Computed properties of Sn2InAl3O8 (Cm)

This crystal was modelled from Cd2InAl3O8 (Cm; itself made from InGaZnO4 by substitution) by replacing Cd by Sn.

VASP relaxed the cell in PBEsol, with PBE PAW potentials (O, Al, In_d, Sn_d), a 520 eV cutoff, Gaussian smearing of 0.02 eV. That geometry also served for the hybrid HSE06@PBE (GPAW). A copy was also relaxed with the machine-learned potential SevenNet-0.

Computing times, on virtual CPUs of a shared server
Method | k-points | One run
PBEsol (VASP) | 7×4×7 | not given
SCAN (VASP) | 7×4×7 | not given
HSE06@PBE (GPAW) | 4×3×4 | 18 min on 8 CPUs
SevenNet-0 | n/a | under 1 s on 1 CPU
One run is the wall time to compute the 14-atom cell from scratch, at fixed geometry with those k-points, plus any analysis of its bands, orbitals and charges, which differs between methods.

An atom moved by 2.0 Å as the cell relaxed, so its bonds may not be those that it was built with. The cell's proportions changed by 39% as it relaxed. The HSE06@PBE k-mesh misses a band edge, which was reached by a step of 0.12 eV along the PBEsol bands.

data_Sn2InAl3O8
_symmetry_space_group_name_H-M 'Cm'
_symmetry_Int_Tables_number 8
_cell_length_a 22.832
_cell_length_b 3.131
_cell_length_c 5.397
_cell_angle_alpha 90
_cell_angle_beta 102.18
_cell_angle_gamma 90
loop_
_atom_site_label
_atom_site_fract_x
_atom_site_fract_y
_atom_site_fract_z
O1 0.5263 0 0.1231
O2 0.93 0 0.1877
O3 0.8352 0 0.7878
O4 0.7613 0 0.0996
O5 0.0208 0 0.6718
O6 0.4349 0 0.7745
O7 0.3477 0 0.3319
O8 0.1474 0 0.1128
Al1 0.8444 0 0.1508
Al2 0.9827 0 0.9405
Al3 0.3574 0 0.6658
Sn1 0.6205 0 0.3258
Sn2 0.2109 0 0.8867
In1 0.4804 0 0.441

At 0 K, SevenNet-0 finds no imaginary vibration in a supercell of 56 atoms.

Property | Method and value
Band gap (eV) | PBEsol gives 1.23, HSE06@PBE gives 2.10
Formation energy (eV/atom) | PBEsol gives −2.210, SevenNet-0 gives −2.161
Volume per atom (Å³) | PBEsol gives 13.47, SevenNet-0 gives 13.87
Bulk modulus (GPa) | SevenNet-0 gives 65

In PBEsol the gap is indirect; the valence edge is mainly O p and Sn s.